Relaxed structures: SmAsTe

Films of SmAsTe with (010) faces were cut to different thicknesses. Each has the bulk's composition, and bare surfaces. The in-plane lattice was held at the bulk's, and all atoms relaxed.

SmAsTe (Pnma), spin-polarized, relaxed in PBEsol:
{"group": "Pnma", "cell": {"a": 7.528, "b": 4.038, "c": 10.113}, "sites": [["As", "4c", 0.0944, 0.25, 0.5397], ["Sm", "4c", 0.2185, 0.25, 0.8487], ["Te", "4c", 0.1023, 0.25, 0.1555]]}

The (010) surface of SmAsTe (Pnma), 4.0 Å film, spin-polarized, relaxed in PBEsol:
12
Lattice="10.114 0 0 0 7.5276 0 0 0 15.0189" pbc="T T F"
Te 0.711 1.473 5.819
Te 4.346 5.237 5.819
Sm 3.582 2.299 6.883
Sm 1.476 6.063 6.883
As 5.997 0.621 7.029
As 9.174 4.385 7.029
As 0.94 3.142 7.99
As 4.117 6.906 7.99
Sm 8.639 1.464 8.135
Sm 6.533 5.228 8.135
Te 5.768 2.291 9.2
Te 9.403 6.055 9.2

The (010) surface of SmAsTe (Pnma), 8.1 Å film, spin-polarized, relaxed in PBEsol:
24
Lattice="10.114 0 0 0 7.5276 0 0 0 19.0566" pbc="T T F"
Te 1.524 0.804 6.181
Te 3.533 4.568 6.181
Sm 8.765 1.633 6.673
Sm 6.406 5.397 6.673
As 5.623 0.924 6.826
As 9.548 4.688 6.826
Sm 3.382 2.207 8.215
Sm 1.675 5.971 8.215
Te 6.619 2.87 8.523
As 0.381 3.122 8.526
Te 8.552 6.634 8.523
As 4.676 6.886 8.526
As 5.438 0.641 10.53
Te 1.562 0.894 10.533
As 9.733 4.405 10.53
Te 3.495 4.658 10.533
Sm 8.439 1.556 10.841
Sm 6.732 5.32 10.841
As 0.566 2.84 12.231
As 4.491 6.604 12.231
Sm 3.708 2.131 12.384
Sm 1.349 5.895 12.384
Te 6.581 2.96 12.876
Te 8.59 6.723 12.876
